Relaxed structures: ZrRuGe

In ZrRuGe, a fraction x of the Ru atoms was replaced by Pt. Every composition used one cell of 12 atoms with 4 of these sites, and the atoms and the lattice relaxed.

ZrRuGe (Pnma), relaxed in r2SCAN (VASP):
{"group": "Pnma", "cell": {"a": 6.528, "b": 4.169, "c": 7.412}, "sites": [["Ge", "4c", 0.2215, 0.75, 0.613], ["Ru", "4c", 0.1577, 0.25, 0.4394], ["Zr", "4c", 0.0049, 0.25, 0.8017]]}

ZrRuGe (Pnma), relaxed in PBEsol (VASP):
{"group": "Pnma", "cell": {"a": 6.46, "b": 4.129, "c": 7.403}, "sites": [["Ge", "4c", 0.2238, 0.75, 0.614], ["Ru", "4c", 0.1576, 0.25, 0.439], ["Zr", "4c", 0.0083, 0.25, 0.8032]]}

Zr4Ru3PtGe4 (Pm), relaxed in PBEsol (VASP):
{"group": "Pm", "cell": {"a": 6.515, "b": 4.032, "c": 7.544, "beta": 90.27}, "sites": [["Ge", "1a", 0.2659, 0, 0.1165], ["Ge", "1a", 0.7741, 0, 0.3902], ["Ge", "1b", 0.2244, 0.5, 0.6183], ["Ge", "1b", 0.7311, 0.5, 0.8742], ["Pt", "1a", 0.656, 0, 0.0664], ["Ru", "1a", 0.1558, 0, 0.435], ["Ru", "1b", 0.3513, 0.5, 0.9351], ["Ru", "1b", 0.847, 0.5, 0.561], ["Zr", "1a", 0.0239, 0, 0.8081], ["Zr", "1a", 0.514, 0, 0.6922], ["Zr", "1b", 0.4744, 0.5, 0.3124], ["Zr", "1b", 0.9822, 0.5, 0.1908]]}

Zr2RuPtGe2 (Pmc21), relaxed in PBEsol (VASP):
{"group": "Pmc2_1", "cell": {"a": 4.008, "b": 7.547, "c": 6.587}, "sites": [["Ge", "2a", 0, 0.3772, 0.7683], ["Ge", "2b", 0.5, 0.1417, 0.2375], ["Pt", "2b", 0.5, 0.1827, 0.8465], ["Ru", "2a", 0, 0.3112, 0.1415], ["Zr", "2a", 0, 0.0636, 0.5246], ["Zr", "2b", 0.5, 0.4417, 0.4816]]}

Zr4RuPt3Ge4 (Pm), relaxed in PBEsol (VASP):
{"group": "Pm", "cell": {"a": 6.62, "b": 3.974, "c": 7.615, "beta": 90.37}, "sites": [["Ge", "1a", 0.2562, 0, 0.1194], ["Ge", "1a", 0.7616, 0, 0.3886], ["Ge", "1b", 0.2361, 0.5, 0.6208], ["Ge", "1b", 0.7401, 0.5, 0.8719], ["Pt", "1a", 0.1499, 0, 0.4359], ["Pt", "1a", 0.6483, 0, 0.0652], ["Pt", "1b", 0.3541, 0.5, 0.9382], ["Ru", "1b", 0.8597, 0.5, 0.5611], ["Zr", "1a", 0.0205, 0, 0.812], ["Zr", "1a", 0.5267, 0, 0.6832], ["Zr", "1b", 0.4765, 0.5, 0.3182], ["Zr", "1b", 0.9703, 0.5, 0.1856]]}
